LuNi2F8 (I-42m)

The starting structure is that of TbCd2F8 (I-4), with Cd replaced by Ni, and Tb replaced by Lu. With the Lu_3 pseudopotential, Lu's bonds to O and F come out up to about 1% shorter than in all-electron runs with the same functional, and volumes up to 4% smaller.

Method
VASP relaxed the atoms and the lattice in PBE+U, with PBE PAW potentials (F, Ni_pv, Lu_3), a 520 eV cutoff, Gaussian smearing of 0.05 eV, U = 6.2 eV on Ni d and 7×7×7 k-points along the computed cell's own vectors. r2SCAN was run once at that geometry, with no U, from the same starting spins. The spins are collinear and spin–orbit coupling is left out, so no moment has an orbital part. An atom's moment is the part within a sphere round it, so the atoms' moments needn't add up to the cell's. In a test, such moments on V to Ni lay typically 0.2 to 0.4 μB from measured ordered moments. In a test, a search of spin orders like the one below ended with antiparallel spins for three in four known antiferromagnets, and with parallel ones for seven in eight ferromagnets.

Computing times, on virtual CPUs of a shared server
Method | k-points | Work | Runs | Total CPU time
PBE+U (VASP) | 7×7×7 | 1 cell of 11 atoms, relaxed | 14 | 14 h
r2SCAN (VASP) | 7×7×7 | 1 cell of 11 atoms, fixed geometry | 1 | 54 min
A total includes any relaxation, mostly from another method's geometry, and further runs for band edges, spin states, other properties or references, whose cells and meshes can differ.

The PBE+U formation energy is against the pure elements, each relaxed by the same method but with no U on Ni. It includes the fitted corrections of Wang et al. (2021) that the Materials Project uses: −0.462 eV for each F and −2.541 eV for each Ni. In a test on known compounds, such values lay typically 0.05 eV per atom from measured enthalpies, and over 0.18 in one case of ten. It doesn't show whether the crystal is stable against other compounds.

Results
Net spin moment of the 11-atom cell: PBE+U gives 5.00 μB, r2SCAN gives 5.00 μB
Formation energy: PBE+U gives −2.899 eV/atom
Volume: PBE+U gives 11.71 Å³ per atom

In PBE+U the state given has parallel spins, and a gap at the computed k-points. Its spins started with sizes of 3 μB on Ni. The crystal was first relaxed from a start with parallel spins, and two other patterns of signs were then tried at that geometry. The first state is the one given. The nearest other had antiparallel spins that cancel, and lay 44 meV per atom of Ni above it. An order that wasn't tried may lie lower. The relaxation kept the symmetry of the atoms and their starting spins. Any distortions of under 0.02 Å were then averaged out. The crystal started in the space group I-4 and ended in I-42m.

Structure
The crystal is tetragonal, I-42m (No. 121), with a = 4.826 Å, c = 11.064 Å. These and the sites are of the conventional cell, and the computed one has 11 atoms.

Element | Site | Position | Spin moment in PBE+U (μB) | Spin moment in r2SCAN (μB)
F | 8i | 0.2902, 0.2902, 0.4288 | 0.16 | 0.12
F | 8i | 0.3063, 0.3063, 0.1755 | 0.08 | 0.10
Ni | 4e | 0, 0, 0.1872 | 1.97 | 2.01
Lu | 2b | 0, 0, 1/2 | 0.02 | 0.04